Monoclinic RuPtNi4 from first principles

RuPtNi4 was built from FePdNi4 (C2/m) by replacing Pd by Pt, then replacing Fe by Ru.

PBEsol: plane-wave DFT (VASP), gave the structure
MACE-MPA-0: machine-learned potential, relaxed for itself

Computing times, on virtual CPUs of a shared Intel Xeon server
Method | k-points | One run
PBEsol (VASP) | 12×12×8 | not given
r2SCAN (VASP) | 12×12×8 | not given
MACE-MPA-0 | n/a | under 1 s on 1 CPU
PBEsol+DMFT (w2dynamics) | 10×10×8 | 12 min on 16 CPUs
One run is the wall time to compute the 6-atom cell from scratch, at fixed geometry with those k-points, plus any analysis of its bands, orbitals and charges, which differs between methods. DMFT's k-points and times are for primitive cells, which can have fewer atoms, and one run covers its bands and all the iterations of its loop.

The properties listed below are for a state with no moment on Ni. The density of states is a broadened average over interpolated bands, and can be 20% or more from the value at the Fermi level itself.

data_RuPtNi4
_symmetry_space_group_name_H-M 'C2/m'
_symmetry_Int_Tables_number 12
_cell_length_a 8.064
_cell_length_b 3.521
_cell_length_c 5.227
_cell_angle_alpha 90
_cell_angle_beta 108.72
_cell_angle_gamma 90
loop_
_atom_site_label
_atom_site_fract_x
_atom_site_fract_y
_atom_site_fract_z
Ru1 0 0 0
Ni1 0.3289 0 0.1582
Ni2 0.6651 0 0.3226
Pt1 0 0 0.5

Property | Method and value
Formation energy (eV/atom) | PBEsol gives 0.041, MACE-MPA-0 gives 0.029
Volume per atom (Å³) | PBEsol gives 11.71, MACE-MPA-0 gives 12.38
Bulk modulus (GPa) | MACE-MPA-0 gives 221
Density of states at E_F (states/eV per atom) | PBEsol gives 1.86

It has no band gap in PBEsol, and the states at the Fermi level are mainly Ni d and Ru d. Dynamical mean-field theory (PBEsol+DMFT in w2dynamics; U = 8.5 eV and J = 0.93 eV on Ni d; U = 4.7 eV and J = 0.62 eV on Ru d) describes the paramagnet at 600 K. Such results depend on U and J. The paramagnet is a Fermi liquid. It has a mass enhancement of 1.6 and no large unscreened d moment.

At 0 K, MACE-MPA-0 finds no imaginary vibration in a supercell of 48 atoms. In PBEsol it is unstable against its elements.